Relaxed structures: Hf2TaS4Te2

In Hf2TaS4Te2, one Ta atom in 4 was replaced by V, Nb or Sb. All runs used one cell of 36 atoms, in which the atoms and the lattice relaxed.

Hf2TaS4Te2 (P3m1), relaxed in rVV10:
{"group": "P3m1", "cell": {"a": 3.675, "c": 18.736}, "sites": [["Hf", "1a", 0, 0, 0.3239], ["Hf", "1a", 0, 0, 0.6761], ["S", "1b", "1/3", "2/3", 0.2464], ["S", "1c", "2/3", "1/3", 0.0925], ["S", "1c", "2/3", "1/3", 0.4019], ["S", "1c", "2/3", "1/3", 0.7507], ["Ta", "1a", 0, 0, 0.0202], ["Te", "1b", "1/3", "2/3", 0.5701], ["Te", "1b", "1/3", "2/3", 0.9183]]}

V substituting for Ta in Hf2TaS4Te2 (P3m1), 1 in 4, spin-polarized, relaxed in rVV10:
{"group": "P3m1", "cell": {"a": 7.371, "c": 18.677}, "sites": [["Hf", "1a", 0, 0, 0.3233], ["Hf", "1a", 0, 0, 0.6763], ["Hf", "3d", 0.0001, 0.5, 0.6763], ["Hf", "3d", 0.5, 0, 0.3234], ["S", "1b", "1/3", "2/3", 0.0908], ["S", "1b", "1/3", "2/3", 0.4014], ["S", "1b", "1/3", "2/3", 0.7507], ["S", "1c", "2/3", "1/3", 0.246], ["S", "3d", 0.1667, 0.3334, 0.2459], ["S", "3d", 0.3296, 0.1648, 0.0905], ["S", "3d", 0.3332, 0.1666, 0.4014], ["S", "3d", 0.3333, 0.1667, 0.7506], ["Ta", "3d", 0.5043, 0.0086, 0.022], ["Te", "1c", "2/3", "1/3", 0.5702], ["Te", "1c", "2/3", "1/3", 0.9176], ["Te", "3d", 0.1656, 0.3313, 0.921], ["Te", "3d", 0.1666, 0.3333, 0.5702], ["V", "1a", 0, 0, 0.0195]]}

V substituting for Ta in Hf2TaS4Te2 (P3m1), 1 in 4, spin-polarized, relaxed in r2SCAN+D3(BJ):
{"group": "P3m1", "cell": {"a": 7.311, "c": 18.658}, "sites": [["Hf", "1a", 0, 0, 0.3234], ["Hf", "1a", 0, 0, 0.6759], ["Hf", "3d", 0.0001, 0.5, 0.6759], ["Hf", "3d", 0.5, 0.0001, 0.3237], ["S", "1b", "1/3", "2/3", 0.0889], ["S", "1b", "1/3", "2/3", 0.4004], ["S", "1b", "1/3", "2/3", 0.7489], ["S", "1c", "2/3", "1/3", 0.2476], ["S", "3d", 0.1668, 0.3335, 0.2474], ["S", "3d", 0.3331, 0.1665, 0.4004], ["S", "3d", 0.3334, 0.1667, 0.7489], ["S", "3d", 0.3354, 0.1677, 0.0892], ["Ta", "3d", 0.5031, 0.0061, 0.0209], ["Te", "1c", "2/3", "1/3", 0.5725], ["Te", "1c", "2/3", "1/3", 0.9194], ["Te", "3d", 0.1659, 0.3318, 0.9221], ["Te", "3d", 0.1666, 0.3333, 0.5725], ["V", "1a", 0, 0, 0.0202]]}

Nb substituting for Ta in Hf2TaS4Te2 (P3m1), 1 in 4, relaxed in rVV10:
{"group": "P3m1", "cell": {"a": 7.353, "c": 18.741}, "sites": [["Hf", "1a", 0, 0, 0.3237], ["Hf", "1a", 0, 0, 0.6761], ["Hf", "3d", 0, 0.5, 0.676], ["Hf", "3d", 0.5, 0, 0.3239], ["Nb", "1a", 0, 0, 0.0197], ["S", "1b", "1/3", "2/3", 0.0918], ["S", "1b", "1/3", "2/3", 0.4019], ["S", "1b", "1/3", "2/3", 0.7504], ["S", "1c", "2/3", "1/3", 0.2466], ["S", "3d", 0.1667, 0.3335, 0.2465], ["S", "3d", 0.3332, 0.1666, 0.4019], ["S", "3d", 0.3334, 0.1667, 0.7505], ["S", "3d", 0.3377, 0.1689, 0.0929], ["Ta", "3d", 0.5014, 0.0028, 0.0206], ["Te", "1c", "2/3", "1/3", 0.57], ["Te", "1c", "2/3", "1/3", 0.9178], ["Te", "3d", 0.1666, 0.3333, 0.57], ["Te", "3d", 0.1672, 0.3344, 0.9183]]}

Nb substituting for Ta in Hf2TaS4Te2 (P3m1), 1 in 4, relaxed in r2SCAN+D3(BJ):
{"group": "P3m1", "cell": {"a": 7.282, "c": 18.714}, "sites": [["Hf", "1a", 0, 0, 0.3239], ["Hf", "1a", 0, 0, 0.6758], ["Hf", "3d", 0, 0.5, 0.6757], ["Hf", "3d", 0.5, 0, 0.3241], ["Nb", "1a", 0, 0, 0.0193], ["S", "1b", "1/3", "2/3", 0.0904], ["S", "1b", "1/3", "2/3", 0.4009], ["S", "1b", "1/3", "2/3", 0.7491], ["S", "1c", "2/3", "1/3", 0.2478], ["S", "3d", 0.1667, 0.3334, 0.2476], ["S", "3d", 0.3332, 0.1666, 0.4009], ["S", "3d", 0.3334, 0.1667, 0.7492], ["S", "3d", 0.3385, 0.1693, 0.0912], ["Ta", "3d", 0.5009, 0.0019, 0.0197], ["Te", "1c", "2/3", "1/3", 0.5723], ["Te", "1c", "2/3", "1/3", 0.9195], ["Te", "3d", 0.1666, 0.3333, 0.5723], ["Te", "3d", 0.1671, 0.3342, 0.9197]]}

Sb substituting for Ta in Hf2TaS4Te2 (P3m1), 1 in 4, relaxed in rVV10:
{"group": "P3m1", "cell": {"a": 7.509, "c": 18.52}, "sites": [["Hf", "1a", 0, 0, 0.3239], ["Hf", "1a", 0, 0, 0.6757], ["Hf", "3d", 0.0002, 0.5001, 0.3244], ["Hf", "3d", 0.5002, 0.0004, 0.6756], ["S", "1b", "1/3", "2/3", 0.0887], ["S", "1b", "1/3", "2/3", 0.4013], ["S", "1b", "1/3", "2/3", 0.7491], ["S", "1c", "2/3", "1/3", 0.2483], ["S", "3d", 0.1669, 0.3337, 0.2475], ["S", "3d", 0.3329, 0.1664, 0.4011], ["S", "3d", 0.3334, 0.1667, 0.7489], ["S", "3d", 0.3625, 0.1812, 0.0943], ["Sb", "1a", 0, 0, 0.02], ["Ta", "3d", 0.5025, 0.005, 0.0206], ["Te", "1c", "2/3", "1/3", 0.5708], ["Te", "1c", "2/3", "1/3", 0.9179], ["Te", "3d", 0.1667, 0.3334, 0.571], ["Te", "3d", 0.1723, 0.3447, 0.9181]]}

Sb substituting for Ta in Hf2TaS4Te2 (P3m1), 1 in 4, relaxed in r2SCAN+D3(BJ):
{"group": "P3m1", "cell": {"a": 7.421, "c": 18.557}, "sites": [["Hf", "1a", 0, 0, 0.324], ["Hf", "1a", 0, 0, 0.6757], ["Hf", "3d", 0.0001, 0.5001, 0.3243], ["Hf", "3d", 0.5001, 0.0003, 0.6756], ["S", "1b", "1/3", "2/3", 0.0872], ["S", "1b", "1/3", "2/3", 0.4], ["S", "1b", "1/3", "2/3", 0.7482], ["S", "1c", "2/3", "1/3", 0.2491], ["S", "3d", 0.1668, 0.3335, 0.2485], ["S", "3d", 0.3331, 0.1665, 0.3999], ["S", "3d", 0.3333, 0.1667, 0.7479], ["S", "3d", 0.3593, 0.1797, 0.0921], ["Sb", "1a", 0, 0, 0.0192], ["Ta", "3d", 0.5025, 0.005, 0.0198], ["Te", "1c", "2/3", "1/3", 0.573], ["Te", "1c", "2/3", "1/3", 0.9196], ["Te", "3d", 0.1667, 0.3334, 0.5731], ["Te", "3d", 0.1719, 0.3439, 0.9202]]}
